Relaxed structures: Ga3B2As5

In Ga3B2As5, every Ga atom was replaced by Al or In. Each began in the structure of Ga3B2As5, and the atoms and the lattice relaxed within its symmetry.

Ga3B2As5 (R3m), relaxed in PBEsol (VASP):
{"group": "R3m", "cell": {"a": 3.752, "c": 46.584}, "sites": [["As", "3a", 0, 0, 0.0465], ["As", "3a", 0, 0, 0.2496], ["As", "3a", 0, 0, 0.4522], ["As", "3a", 0, 0, 0.6409], ["As", "3a", 0, 0, 0.8584], ["B", "3a", 0, 0, 0.2052], ["B", "3a", 0, 0, 0.5965], ["Ga", "3a", 0, 0, 0.4002], ["Ga", "3a", 0, 0, 0.806], ["Ga", "3a", 0, 0, 0.9946]]}

Al3B2As5 (R3m), relaxed in PBEsol (VASP):
{"group": "R3m", "cell": {"a": 3.752, "c": 46.985}, "sites": [["Al", "3a", 0, 0, 0.4003], ["Al", "3a", 0, 0, 0.8062], ["Al", "3a", 0, 0, 0.9945], ["As", "3a", 0, 0, 0.0463], ["As", "3a", 0, 0, 0.2495], ["As", "3a", 0, 0, 0.4522], ["As", "3a", 0, 0, 0.6405], ["As", "3a", 0, 0, 0.8587], ["B", "3a", 0, 0, 0.2055], ["B", "3a", 0, 0, 0.5963]]}

In3B2As5 (Cm), held on the lattice of Ga3B2As5, relaxed in PBEsol (VASP):
{"group": "Cm", "cell": {"a": 6.499, "b": 3.752, "c": 15.674, "beta": 97.94}, "sites": [["As", "2a", 0.071, 0.5, 0.913], ["As", "2a", 0.1834, 0, 0.75], ["As", "2a", 0.2963, 0.5, 0.5888], ["As", "2a", 0.3032, 0, 0.1098], ["As", "2a", 0.3781, 0, 0.3342], ["B", "2a", 0.0285, 0.5, 0.7855], ["B", "2a", 0.1403, 0, 0.6208], ["In", "2a", 0.1719, 0.5, 0.2157], ["In", "2a", 0.2422, 0.5, 0.4268], ["In", "2a", 0.4351, 0.5, 0.0055]]}
